Relaxed structures from a DFT study of Au on Al's site in AlN (P63mc)

They can include metastable forms, forms that only their symmetry keeps from distorting, and reference structures, such as a clean host or a free molecule. Many lattices were held, and may come from another functional.

A supercell with the defect (35 Al, 1 Au and 36 N atoms, charge -2), relaxed in r2SCAN:
72
Lattice="9.3154 0 0 4.6577 8.0673 0 0 0 9.952" pbc="T T T"
Al 3.085 1.784 0.001
Al 6.231 1.784 0.001
Al 4.658 4.483 0.003
Al 7.781 4.47 0.001
Al 10.849 4.47 0.001
Al 6.208 7.195 0.001
Al 12.423 7.194 0.001
Au 9.315 1.791 0.242
N 3.108 1.791 1.916
N 6.208 1.792 1.916
N 4.658 4.483 1.906
N 7.764 4.487 1.916
N 10.867 4.487 1.916
N 6.214 7.171 1.916
N 9.315 7.172 1.905
N 12.417 7.171 1.916
N 9.315 1.794 2.437
Al 1.572 0.887 2.541
Al 4.658 0.896 2.485
Al 7.744 0.887 2.541
Al 3.099 3.583 2.487
Al 6.216 3.583 2.487
Al 9.315 3.609 2.541
Al 4.658 6.283 2.487
Al 7.764 6.276 2.486
Al 10.867 6.276 2.486
N 1.61 0.864 4.446
N 4.658 0.891 4.384
N 7.706 0.864 4.446
N 3.109 3.589 4.383
N 6.207 3.589 4.383
N 9.315 3.653 4.446
N 4.658 6.271 4.383
N 7.768 6.279 4.384
N 10.863 6.279 4.384
Al 9.315 1.794 4.865
Al 3.122 1.795 4.991
Al 6.193 1.795 4.991
Al 4.658 4.483 4.984
Al 7.753 4.497 4.992
Al 10.877 4.497 4.992
Al 6.218 7.156 4.991
Al 9.315 7.172 4.994
Al 12.413 7.156 4.991
N 9.315 1.794 6.805
N 3.128 1.811 6.862
N 6.187 1.811 6.862
N 4.658 4.483 6.88
N 7.736 4.494 6.862
N 10.894 4.494 6.862
N 6.207 7.143 6.862
N 12.424 7.143 6.862
N 9.315 7.172 6.898
Al 1.552 0.898 7.431
Al 7.764 0.898 7.43
Al 9.315 3.585 7.431
Al 4.658 0.907 7.507
Al 3.104 3.586 7.478
Al 6.211 3.586 7.478
Al 4.658 6.277 7.478
Al 7.754 6.271 7.507
Al 10.876 6.271 7.507
N 1.772 0.771 9.232
N 7.544 0.771 9.231
N 9.315 3.838 9.232
N 4.658 0.914 9.395
N 3.112 3.59 9.374
N 6.204 3.59 9.374
N 4.658 6.268 9.374
N 7.749 6.268 9.395
N 10.882 6.267 9.395
Al 9.315 7.172 9.945

A supercell with the defect (95 Al, 1 Au and 96 N atoms, charge -2), relaxed in r2SCAN:
192
Lattice="12.4205 0 0 6.2102 10.7565 0 0 0 14.928" pbc="T T T"
Al 3.096 1.787 0.009
Al 6.21 1.797 0.015
Al 9.324 1.787 0.009
Al 4.653 4.479 0.008
Al 7.767 4.479 0.008
Al 10.878 4.477 0.009
Al 13.963 4.477 0.009
Al 6.21 7.176 0.008
Al 9.312 7.169 0.015
Al 12.42 7.159 0.001
Al 15.529 7.169 0.015
Al 7.764 9.871 0.009
Al 10.858 9.866 0.001
Al 13.983 9.866 0.001
Al 17.077 9.871 0.009
Au 12.42 1.793 0.233
N 3.115 1.791 1.923
N 6.21 1.797 1.918
N 9.305 1.791 1.923
N 4.656 4.481 1.913
N 7.763 4.481 1.913
N 10.864 4.491 1.923
N 13.976 4.491 1.923
N 6.21 7.172 1.913
N 9.311 7.168 1.918
N 12.42 7.17 1.911
N 15.529 7.168 1.918
N 7.769 9.852 1.923
N 10.867 9.86 1.911
N 13.973 9.86 1.911
N 17.071 9.852 1.923
N 12.42 1.792 2.445
Al 1.574 0.884 2.54
Al 4.66 0.897 2.496
Al 7.761 0.897 2.496
Al 10.847 0.884 2.54
Al 3.096 3.58 2.498
Al 6.21 3.586 2.495
Al 9.324 3.58 2.498
Al 12.421 3.61 2.54
Al 4.658 6.274 2.495
Al 7.762 6.274 2.495
Al 10.866 6.276 2.496
Al 13.975 6.276 2.496
Al 6.21 8.974 2.498
Al 9.316 8.961 2.496
Al 12.421 8.964 2.487
Al 15.525 8.961 2.496
N 4.67 0.895 4.399
N 7.752 0.895 4.399
N 3.107 3.587 4.405
N 6.211 3.587 4.397
N 9.314 3.587 4.405
N 4.659 6.274 4.397
N 7.762 6.274 4.397
N 10.864 6.286 4.399
N 13.978 6.286 4.399
N 6.211 8.962 4.405
N 9.323 8.955 4.399
N 12.421 8.964 4.392
N 15.519 8.955 4.399
N 1.614 0.862 4.457
N 10.808 0.862 4.457
N 12.421 3.656 4.457
Al 12.42 1.793 4.846
Al 3.122 1.791 4.999
Al 6.21 1.793 4.983
Al 9.299 1.791 4.999
Al 4.658 4.482 4.982
Al 7.762 4.482 4.982
Al 10.861 4.497 4.999
Al 13.979 4.497 4.999
Al 6.21 7.17 4.982
Al 9.315 7.171 4.983
Al 12.42 7.173 4.981
Al 15.526 7.171 4.983
Al 7.773 9.847 4.999
Al 17.068 9.847 4.999
Al 10.87 9.859 4.981
Al 13.971 9.859 4.981
N 12.42 1.792 6.825
N 3.119 1.798 6.892
N 6.21 1.794 6.882
N 9.3 1.798 6.892
N 4.663 4.485 6.879
N 7.757 4.485 6.879
N 10.855 4.491 6.892
N 13.985 4.491 6.892
N 6.21 7.164 6.879
N 9.313 7.17 6.882
N 12.42 7.174 6.881
N 15.527 7.17 6.882
N 7.765 9.844 6.892
N 17.075 9.844 6.892
N 10.87 9.858 6.881
N 13.97 9.858 6.881
Al 1.543 0.902 7.433
Al 10.877 0.902 7.433
Al 12.421 3.575 7.433
Al 4.661 0.894 7.475
Al 7.759 0.894 7.475
Al 3.111 3.589 7.469
Al 6.21 3.586 7.474
Al 9.309 3.589 7.469
Al 4.658 6.275 7.474
Al 7.763 6.275 7.474
Al 10.868 6.279 7.475
Al 13.973 6.279 7.475
Al 6.21 8.956 7.469
Al 9.319 8.961 7.475
Al 12.421 8.964 7.478
Al 15.522 8.961 7.475
N 1.554 0.896 9.337
N 10.867 0.896 9.337
N 12.421 3.587 9.337
N 4.665 0.892 9.365
N 7.757 0.892 9.365
N 3.114 3.591 9.354
N 6.211 3.586 9.37
N 9.308 3.591 9.354
N 4.658 6.275 9.37
N 7.764 6.275 9.37
N 10.87 6.283 9.365
N 13.972 6.283 9.365
N 6.211 8.955 9.354
N 9.323 8.961 9.365
N 12.421 8.964 9.376
N 15.518 8.961 9.365
Al 3.105 1.794 9.94
Al 9.316 1.794 9.94
Al 12.42 1.793 9.938
Al 10.867 4.481 9.94
Al 13.974 4.481 9.94
Al 7.761 9.86 9.94
Al 17.08 9.86 9.94
Al 6.21 1.791 9.969
Al 4.657 4.481 9.966
Al 7.764 4.481 9.966
Al 6.21 7.172 9.966
Al 9.317 7.172 9.969
Al 12.42 7.17 9.972
Al 15.524 7.172 9.969
Al 10.867 9.861 9.972
Al 13.974 9.861 9.972
N 3.117 1.804 11.817
N 9.302 1.804 11.817
N 12.42 1.792 11.819
N 10.851 4.486 11.817
N 13.989 4.486 11.817
N 7.759 9.843 11.817
N 17.081 9.843 11.817
N 6.21 1.793 11.86
N 4.661 4.483 11.859
N 7.759 4.483 11.859
N 6.21 7.167 11.859
N 9.315 7.17 11.86
N 12.42 7.168 11.867
N 15.525 7.17 11.86
N 10.865 9.861 11.867
N 13.975 9.861 11.867
Al 1.559 0.893 12.431
Al 10.862 0.893 12.431
Al 3.098 3.581 12.442
Al 9.323 3.581 12.442
Al 12.421 3.593 12.431
Al 6.21 8.972 12.442
Al 4.647 0.905 12.463
Al 7.774 0.905 12.463
Al 6.21 3.584 12.454
Al 4.656 6.275 12.454
Al 7.764 6.275 12.454
Al 10.866 6.261 12.463
Al 13.975 6.261 12.463
Al 9.303 8.969 12.463
Al 12.421 8.964 12.464
Al 15.538 8.969 12.463
N 1.794 0.758 14.224
N 10.627 0.758 14.224
N 12.421 3.864 14.224
N 3.114 3.591 14.343
N 9.308 3.591 14.343
N 6.211 8.955 14.343
N 4.687 0.907 14.357
N 7.735 0.907 14.357
N 6.211 3.592 14.353
N 4.664 6.272 14.353
N 7.758 6.272 14.353
N 10.845 6.295 14.357
N 13.997 6.295 14.357
N 9.321 8.934 14.357
N 15.521 8.934 14.357
N 12.421 8.964 14.357

A supercell with the defect (35 Al, 1 Au and 36 N atoms, charge -2), relaxed in HSE06 with r2SCAN's correction to the forces for the k-mesh:
72
Lattice="9.3133 0 0 4.6567 8.0656 0 0 0 9.9491" pbc="T T T"
Al 3.085 1.783 0.001
Al 6.229 1.783 0.001
Al 4.657 4.481 0.003
Al 7.78 4.469 0.001
Al 10.847 4.469 0.001
Al 6.208 7.192 0.001
Al 12.419 7.191 0.001
Au 9.312 1.791 0.217
N 3.105 1.788 1.916
N 6.204 1.788 1.916
N 4.654 4.479 1.906
N 7.759 4.482 1.916
N 10.862 4.482 1.916
N 6.21 7.166 1.916
N 9.311 7.167 1.904
N 12.412 7.166 1.916
N 9.311 1.79 2.414
Al 1.569 0.886 2.539
Al 4.657 0.895 2.485
Al 7.744 0.886 2.538
Al 3.098 3.581 2.486
Al 6.215 3.581 2.486
Al 9.313 3.604 2.539
Al 4.657 6.28 2.486
Al 7.762 6.274 2.485
Al 10.864 6.274 2.485
N 1.61 0.867 4.443
N 4.659 0.893 4.383
N 7.708 0.867 4.443
N 3.111 3.589 4.382
N 6.208 3.589 4.382
N 9.316 3.651 4.443
N 4.659 6.271 4.382
N 7.769 6.279 4.383
N 10.863 6.279 4.383
Al 9.314 1.793 4.868
Al 3.121 1.794 4.99
Al 6.193 1.794 4.99
Al 4.657 4.481 4.983
Al 7.752 4.495 4.99
Al 10.875 4.495 4.99
Al 6.217 7.155 4.99
Al 9.314 7.17 4.993
Al 12.411 7.155 4.99
N 9.311 1.79 6.804
N 3.125 1.808 6.861
N 6.184 1.807 6.861
N 4.654 4.479 6.878
N 7.732 4.489 6.861
N 10.889 4.489 6.861
N 6.203 7.139 6.861
N 12.419 7.139 6.861
N 9.311 7.167 6.896
Al 1.551 0.897 7.432
Al 7.762 0.896 7.432
Al 9.313 3.583 7.433
Al 4.657 0.906 7.505
Al 3.103 3.584 7.476
Al 6.21 3.584 7.476
Al 4.657 6.274 7.476
Al 7.753 6.268 7.505
Al 10.874 6.268 7.505
N 1.773 0.772 9.233
N 7.544 0.772 9.233
N 9.316 3.838 9.234
N 4.659 0.914 9.393
N 3.114 3.591 9.372
N 6.205 3.591 9.372
N 4.659 6.268 9.372
N 7.75 6.267 9.393
N 10.882 6.267 9.393
Al 9.313 7.17 9.942

A supercell with the defect (35 Al, 1 Au and 36 N atoms, charge -2), relaxed in PBEsol with r2SCAN's correction to the forces for the k-mesh:
72
Lattice="9.3391 0 0 4.6695 8.0879 0 0 0 9.9644" pbc="T T T"
Al 3.09 1.79 0.002
Al 6.25 1.79 0.002
Al 4.67 4.494 0.003
Al 7.801 4.477 0.002
Al 10.878 4.476 0.002
Al 6.221 7.214 0.002
Al 12.458 7.214 0.001
Au 9.342 1.799 0.241
N 3.114 1.793 1.919
N 6.22 1.793 1.919
N 4.667 4.491 1.91
N 7.779 4.495 1.919
N 10.893 4.495 1.919
N 6.227 7.184 1.919
N 9.336 7.187 1.907
N 12.446 7.184 1.919
N 9.336 1.795 2.432
Al 1.576 0.887 2.537
Al 4.669 0.897 2.487
Al 7.762 0.886 2.537
Al 3.107 3.591 2.489
Al 6.232 3.591 2.489
Al 9.339 3.618 2.537
Al 4.669 6.297 2.489
Al 7.784 6.291 2.487
Al 10.894 6.291 2.487
N 1.617 0.868 4.449
N 4.672 0.895 4.39
N 7.728 0.868 4.449
N 3.12 3.599 4.39
N 6.225 3.599 4.39
N 9.342 3.663 4.448
N 4.672 6.289 4.39
N 7.791 6.296 4.39
N 10.893 6.296 4.39
Al 9.339 1.798 4.862
Al 3.131 1.799 4.996
Al 6.209 1.799 4.997
Al 4.67 4.494 4.99
Al 7.773 4.508 4.996
Al 10.906 4.508 4.996
Al 6.234 7.174 4.996
Al 9.339 7.19 5.001
Al 12.445 7.174 4.997
N 9.336 1.795 6.804
N 3.133 1.812 6.873
N 6.201 1.812 6.874
N 4.667 4.491 6.89
N 7.754 4.501 6.873
N 10.919 4.502 6.873
N 6.22 7.159 6.873
N 9.336 7.187 6.909
N 12.453 7.159 6.873
Al 1.552 0.901 7.437
Al 7.787 0.901 7.438
Al 9.339 3.589 7.437
Al 4.669 0.908 7.517
Al 3.112 3.594 7.488
Al 6.227 3.594 7.487
Al 4.669 6.291 7.487
Al 7.774 6.285 7.517
Al 10.904 6.285 7.517
N 1.765 0.782 9.248
N 7.581 0.783 9.249
N 9.341 3.834 9.248
N 4.673 0.918 9.41
N 3.123 3.601 9.387
N 6.222 3.601 9.387
N 4.672 6.285 9.387
N 7.771 6.285 9.41
N 10.913 6.284 9.41
Al 9.339 7.189 9.957
